Relaxed structures: SiGe5N8

In SiGe5N8, every N atom was replaced by P, As or Sb. Each began in the structure of SiGe5N8, and the atoms and the lattice relaxed within its symmetry.

SiGe5Sb8 (Pm), unstable to distortion according to a learned potential, relaxed in PBE:
{"group": "Pm", "cell": {"a": 11.088, "b": 4.411, "c": 11.261, "beta": 119.4}, "sites": [["Ge", "1a", 0.198, 0, 0.8166], ["Ge", "1a", 0.6163, 0, 0.797], ["Ge", "1b", 0.385, 0.5, 0.2047], ["Ge", "1b", 0.8005, 0.5, 0.1803], ["Ge", "1b", 0.8119, 0.5, 0.6056], ["Sb", "1a", 0.3348, 0, 0.6713], ["Sb", "1a", 0.4111, 0, 0.3645], ["Sb", "1a", 0.6377, 0, 0.0528], ["Sb", "1a", 0.9441, 0, 0.5792], ["Sb", "1b", 0.0607, 0.5, 0.4138], ["Sb", "1b", 0.3593, 0.5, 0.9465], ["Sb", "1b", 0.5804, 0.5, 0.6352], ["Sb", "1b", 0.6668, 0.5, 0.3287], ["Si", "1a", 0.1936, 0, 0.4037]]}
